Relaxed structures: K2HF

One point defect at a time was put into K2HF: H vacancy; K vacancy; Cu interstitial. The perfect cell has 52 atoms. Its lattice was held, and the atoms relaxed.

K2HF (R-3m), relaxed in r2SCAN:
{"group": "R-3m", "cell": {"a": 3.862, "c": 18.932}, "sites": [["F", "3b", 0, 0, 0.5], ["H", "3a", 0, 0, 0], ["K", "6c", 0, 0, 0.2459]]}

K2HF (R-3m), relaxed in PBEsol:
{"group": "R-3m", "cell": {"a": 3.84, "c": 18.855}, "sites": [["F", "3b", 0, 0, 0.5], ["H", "3a", 0, 0, 0], ["K", "6c", 0, 0, 0.2464]]}

A neutral H vacancy in K2HF (R-3m), 52-atom cell, spin-polarized, relaxed in r2SCAN:
{"group": "R-3", "cell": {"a": 13.926, "c": 18.932}, "sites": [["F", "3b", 0, 0, 0.5], ["F", "18f", 0.0274, 0.5915, 0.166], ["F", "18f", 0.0514, 0.1803, 0.8323], ["H", "18f", 0.0245, 0.5894, 0.6668], ["H", "18f", 0.0509, 0.1795, 0.3332], ["K", "6c", 0, 0, 0.2459], ["K", "18f", 0.0241, 0.5886, 0.4201], ["K", "18f", 0.0254, 0.589, 0.9131], ["K", "18f", 0.0512, 0.1787, 0.5795], ["K", "18f", 0.0523, 0.1838, 0.0903]]}

A neutral H vacancy in K2HF (R-3m), 52-atom cell, spin-polarized, relaxed in PBEsol:
{"group": "R-3", "cell": {"a": 13.846, "c": 18.855}, "sites": [["F", "3b", 0, 0, 0.5], ["F", "18f", 0.0276, 0.4359, 0.1659], ["F", "18f", 0.0514, 0.8712, 0.8323], ["H", "18f", 0.0244, 0.435, 0.6668], ["H", "18f", 0.0508, 0.8714, 0.3332], ["K", "6c", 0, 0, 0.2463], ["K", "18f", 0.0238, 0.4355, 0.4194], ["K", "18f", 0.0255, 0.4366, 0.9136], ["K", "18f", 0.051, 0.8725, 0.58], ["K", "18f", 0.0525, 0.8681, 0.0901]]}

A neutral K vacancy in K2HF (R-3m), 52-atom cell, spin-polarized, relaxed in r2SCAN:
{"group": "R3", "cell": {"a": 13.926, "c": 18.932}, "sites": [["F", "3a", 0, 0, 0.5014], ["F", "9b", 0.0247, 0.589, 0.1663], ["F", "9b", 0.0565, 0.1968, 0.8407], ["F", "9b", 0.1044, 0.3593, 0.1664], ["F", "9b", 0.1774, 0.1256, 0.1658], ["H", "3a", 0, 0, 0.9998], ["H", "9b", 0.0256, 0.5907, 0.6677], ["H", "9b", 0.0531, 0.1784, 0.335], ["H", "9b", 0.1019, 0.3571, 0.6668], ["H", "9b", 0.1927, 0.1366, 0.6597], ["K", "3a", 0, 0, 0.2452], ["K", "9b", 0.0301, 0.5953, 0.9094], ["K", "9b", 0.0311, 0.589, 0.4217], ["K", "9b", 0.0508, 0.1794, 0.0863], ["K", "9b", 0.0516, 0.1795, 0.5799], ["K", "9b", 0.1026, 0.3655, 0.9151], ["K", "9b", 0.1057, 0.3648, 0.423], ["K", "9b", 0.1736, 0.1237, 0.9072], ["K", "9b", 0.1794, 0.1289, 0.4225]]}

A neutral K vacancy in K2HF (R-3m), 52-atom cell, spin-polarized, relaxed in PBEsol:
{"group": "R3", "cell": {"a": 13.846, "c": 18.855}, "sites": [["F", "3a", 0, 0, 0.4985], ["F", "9b", 0.026, 0.4378, 0.1671], ["F", "9b", 0.0517, 0.8743, 0.8342], ["F", "9b", 0.1024, 0.7446, 0.1671], ["F", "9b", 0.1933, 0.4704, 0.8261], ["H", "3a", 0, 0, 0.0003], ["H", "9b", 0.0239, 0.4354, 0.6664], ["H", "9b", 0.0561, 0.863, 0.3402], ["H", "9b", 0.1019, 0.7429, 0.6657], ["H", "9b", 0.1781, 0.0527, 0.6652], ["K", "3a", 0, 0, 0.7545], ["K", "9b", 0.0315, 0.4356, 0.4182], ["K", "9b", 0.0318, 0.4395, 0.9109], ["K", "9b", 0.0498, 0.8761, 0.0923], ["K", "9b", 0.0505, 0.871, 0.5779], ["K", "9b", 0.1012, 0.7382, 0.4234], ["K", "9b", 0.1091, 0.7441, 0.9123], ["K", "9b", 0.1791, 0.0514, 0.4192], ["K", "9b", 0.1794, 0.0509, 0.914]]}

A neutral Cu interstitial in K2HF (R-3m), 52-atom cell, relaxed in r2SCAN:
{"group": "R3", "cell": {"a": 13.926, "c": 18.932}, "sites": [["Cu", "3a", 0, 0, 0.824], ["F", "3a", 0, 0, 0.64], ["F", "9b", 0.0189, 0.5879, 0.3154], ["F", "9b", 0.0541, 0.1929, 0.9996], ["F", "9b", 0.0997, 0.3534, 0.3149], ["F", "9b", 0.1782, 0.1267, 0.3174], ["H", "3a", 0, 0, 0.1471], ["H", "9b", 0.0223, 0.5973, 0.8207], ["H", "9b", 0.0591, 0.186, 0.4845], ["H", "9b", 0.0987, 0.3553, 0.8195], ["H", "9b", 0.1305, 0.0942, 0.8224], ["K", "3a", 0, 0, 0.3974], ["K", "3a", 0, 0, 0.9664], ["K", "9b", 0.0272, 0.591, 0.059], ["K", "9b", 0.0346, 0.5867, 0.5739], ["K", "9b", 0.0517, 0.1861, 0.7193], ["K", "9b", 0.0519, 0.179, 0.2375], ["K", "9b", 0.1063, 0.3672, 0.0683], ["K", "9b", 0.1083, 0.3704, 0.5719], ["K", "9b", 0.1815, 0.1297, 0.5697], ["K", "9b", 0.1924, 0.1367, 0.0737]]}

A neutral Cu interstitial in K2HF (R-3m), 52-atom cell, relaxed in PBEsol:
{"group": "R3", "cell": {"a": 13.846, "c": 18.855}, "sites": [["Cu", "3a", 0, 0, 0.1776], ["F", "3a", 0, 0, 0.3615], ["F", "9b", 0.0204, 0.4338, 0.0182], ["F", "9b", 0.0513, 0.8732, 0.6822], ["F", "9b", 0.0976, 0.7454, 0.0176], ["F", "9b", 0.1924, 0.0539, 0.0007], ["H", "3a", 0, 0, 0.8516], ["H", "9b", 0.0219, 0.4322, 0.5136], ["H", "9b", 0.0365, 0.9055, 0.1777], ["H", "9b", 0.0916, 0.7359, 0.5128], ["H", "9b", 0.1864, 0.059, 0.5158], ["K", "3a", 0, 0, 0.0359], ["K", "3a", 0, 0, 0.602], ["K", "9b", 0.0329, 0.4392, 0.2647], ["K", "9b", 0.0368, 0.4413, 0.7619], ["K", "9b", 0.0515, 0.8702, 0.431], ["K", "9b", 0.0555, 0.8637, 0.9256], ["K", "9b", 0.1029, 0.7422, 0.2736], ["K", "9b", 0.1141, 0.7466, 0.7596], ["K", "9b", 0.1792, 0.0519, 0.7625], ["K", "9b", 0.1866, 0.0519, 0.2803]]}
